Relaxed structures: AgAlO2

In AgAlO2, one Ag atom in 8 was replaced by Ga, Ge or Se. All runs used one cell of 32 atoms, in which the atoms and the lattice relaxed.

AgAlO2 (P63/mmc), relaxed in HSE03 (our DFT code):
{"group": "P6_3/mmc", "cell": {"a": 2.889, "c": 12.224}, "sites": [["Ag", "2c", "1/3", "2/3", 0.25], ["Al", "2a", 0, 0, 0], ["O", "4f", "1/3", "2/3", 0.0779]]}

Ga substituting for Ag in AgAlO2 (P63/mmc), 1 in 8, relaxed in r2SCAN (our DFT code):
{"group": "P-6m2", "cell": {"a": 5.746, "c": 12.311}, "sites": [["Ag", "1f", "2/3", "1/3", 0.5], ["Ag", "3j", 0.5, 0, 0], ["Ag", "3k", 0.167, 0.3339, 0.5], ["Al", "2h", "1/3", "2/3", 0.2506], ["Al", "6n", 0.3321, 0.1661, 0.2508], ["Ga", "1a", 0, 0, 0], ["O", "2g", 0, 0, 0.174], ["O", "2i", "2/3", "1/3", 0.3278], ["O", "6n", 0.0001, 0.5001, 0.1722], ["O", "6n", 0.1673, 0.3345, 0.3285]]}

Ga substituting for Ag in AgAlO2 (P63/mmc), 1 in 8, relaxed in PBEsol (our DFT code):
{"group": "P-6m2", "cell": {"a": 5.749, "c": 12.251}, "sites": [["Ag", "1f", "2/3", "1/3", 0.5], ["Ag", "3j", 0.5, 0, 0], ["Ag", "3k", 0.1671, 0.3341, 0.5], ["Al", "2h", "1/3", "2/3", 0.2507], ["Al", "6n", 0.332, 0.166, 0.2511], ["Ga", "1a", 0, 0, 0], ["O", "2g", 0, 0, 0.1741], ["O", "2i", "2/3", "1/3", 0.3285], ["O", "6n", 0.0001, 0.5001, 0.1716], ["O", "6n", 0.1674, 0.3348, 0.3293]]}

Ga substituting for Ag in AgAlO2 (P63/mmc), 1 in 8, relaxed in HSE03 (our DFT code):
{"group": "P-6m2", "cell": {"a": 5.764, "c": 12.28}, "sites": [["Ag", "1f", "2/3", "1/3", 0.5], ["Ag", "3j", 0, 0.5, 0], ["Ag", "3k", 0.167, 0.3339, 0.5], ["Al", "2h", "1/3", "2/3", 0.2507], ["Al", "6n", 0.3321, 0.1661, 0.2511], ["Ga", "1a", 0, 0, 0], ["O", "2g", 0, 0, 0.1746], ["O", "2i", "2/3", "1/3", 0.328], ["O", "6n", 0.0001, 0.5001, 0.1722], ["O", "6n", 0.1674, 0.3348, 0.3287]]}

Ga substituting for Ag in AgAlO2 (P63/mmc), 1 in 8, relaxed in HSE06 (our DFT code):
{"group": "P-6m2", "cell": {"a": 5.763, "c": 12.274}, "sites": [["Ag", "1f", "2/3", "1/3", 0.5], ["Ag", "3j", 0, 0.5, 0], ["Ag", "3k", 0.167, 0.3339, 0.5], ["Al", "2h", "1/3", "2/3", 0.2507], ["Al", "6n", 0.3321, 0.1661, 0.2511], ["Ga", "1a", 0, 0, 0], ["O", "2g", 0, 0, 0.1746], ["O", "2i", "2/3", "1/3", 0.3281], ["O", "6n", 0.0001, 0.5001, 0.1721], ["O", "6n", 0.1674, 0.3349, 0.3288]]}

Ge substituting for Ag in AgAlO2 (P63/mmc), 1 in 8, relaxed in r2SCAN (our DFT code):
{"group": "P-6m2", "cell": {"a": 5.738, "c": 12.3}, "sites": [["Ag", "1f", "2/3", "1/3", 0.5], ["Ag", "3j", 0, 0.5, 0], ["Ag", "3k", 0.1668, 0.3337, 0.5], ["Al", "2h", "1/3", "2/3", 0.2503], ["Al", "6n", 0.3327, 0.1664, 0.2505], ["Ge", "1a", 0, 0, 0], ["O", "2g", 0, 0, 0.173], ["O", "2i", "2/3", "1/3", 0.328], ["O", "6n", 0.1669, 0.3339, 0.3283], ["O", "6n", 0.5, 0.0001, 0.1723]]}

Ge substituting for Ag in AgAlO2 (P63/mmc), 1 in 8, relaxed in PBEsol (our DFT code):
{"group": "P-6m2", "cell": {"a": 5.741, "c": 12.242}, "sites": [["Ag", "1f", "2/3", "1/3", 0.5], ["Ag", "3j", 0.5, 0, 0], ["Ag", "3k", 0.1669, 0.3338, 0.5], ["Al", "2h", "1/3", "2/3", 0.2503], ["Al", "6n", 0.3327, 0.1663, 0.2508], ["Ge", "1a", 0, 0, 0], ["O", "2g", 0, 0, 0.173], ["O", "2i", "2/3", "1/3", 0.3287], ["O", "6n", 0.1671, 0.3341, 0.3291], ["O", "6n", 0.5001, 0.0001, 0.1716]]}

Ge substituting for Ag in AgAlO2 (P63/mmc), 1 in 8, relaxed in vdW-DF3-opt2 (Quantum ESPRESSO):
{"group": "P-6m2", "cell": {"a": 5.775, "c": 12.347}, "sites": [["Ag", "1f", "2/3", "1/3", 0.5], ["Ag", "3j", 0.5, 0, 0], ["Ag", "3k", 0.1669, 0.3338, 0.5], ["Al", "2h", "1/3", "2/3", 0.2504], ["Al", "6n", 0.3326, 0.1663, 0.2508], ["Ge", "1a", 0, 0, 0], ["O", "2g", 0, 0, 0.1734], ["O", "2i", "2/3", "1/3", 0.3283], ["O", "6n", 0.1671, 0.3342, 0.3287], ["O", "6n", 0.5, 0.0001, 0.172]]}

Ge substituting for Ag in AgAlO2 (P63/mmc), 1 in 8, relaxed in HSE06 (our DFT code):
{"group": "P-6m2", "cell": {"a": 5.752, "c": 12.258}, "sites": [["Ag", "1f", "2/3", "1/3", 0.5], ["Ag", "3j", 0.5, 0, 0], ["Ag", "3k", 0.1668, 0.3337, 0.5], ["Al", "2h", "1/3", "2/3", 0.2503], ["Al", "6n", 0.3329, 0.1664, 0.2506], ["Ge", "1a", 0, 0, 0], ["O", "2g", 0, 0, 0.1731], ["O", "2i", "2/3", "1/3", 0.3282], ["O", "6n", 0.167, 0.334, 0.3286], ["O", "6n", 0.5, 0.0001, 0.1721]]}

Se substituting for Ag in AgAlO2 (P63/mmc), 1 in 8, spin-polarized, relaxed in r2SCAN (our DFT code):
{"group": "P-6m2", "cell": {"a": 5.75, "c": 12.305}, "sites": [["Ag", "1f", "2/3", "1/3", 0.5], ["Ag", "3j", 0.5001, 0.0002, 0], ["Ag", "3k", 0.1664, 0.3329, 0.5], ["Al", "2h", "1/3", "2/3", 0.2503], ["Al", "6n", 0.3352, 0.1676, 0.2509], ["O", "2g", 0, 0, 0.1705], ["O", "2i", "2/3", "1/3", 0.3293], ["O", "6n", 0.1656, 0.3313, 0.3281], ["O", "6n", 0.5003, 0.0005, 0.174], ["Se", "1a", 0, 0, 0]]}

Se substituting for Ag in AgAlO2 (P63/mmc), 1 in 8, spin-polarized, relaxed in PBEsol (our DFT code):
{"group": "P-6m2", "cell": {"a": 5.752, "c": 12.241}, "sites": [["Ag", "1f", "2/3", "1/3", 0.5], ["Ag", "3j", 0.5001, 0.0002, 0], ["Ag", "3k", 0.1665, 0.3329, 0.5], ["Al", "2h", "1/3", "2/3", 0.2503], ["Al", "6n", 0.335, 0.1675, 0.251], ["O", "2g", 0, 0, 0.1703], ["O", "2i", "2/3", "1/3", 0.3299], ["O", "6n", 0.1658, 0.3316, 0.3289], ["O", "6n", 0.5002, 0.0005, 0.1732], ["Se", "1a", 0, 0, 0]]}
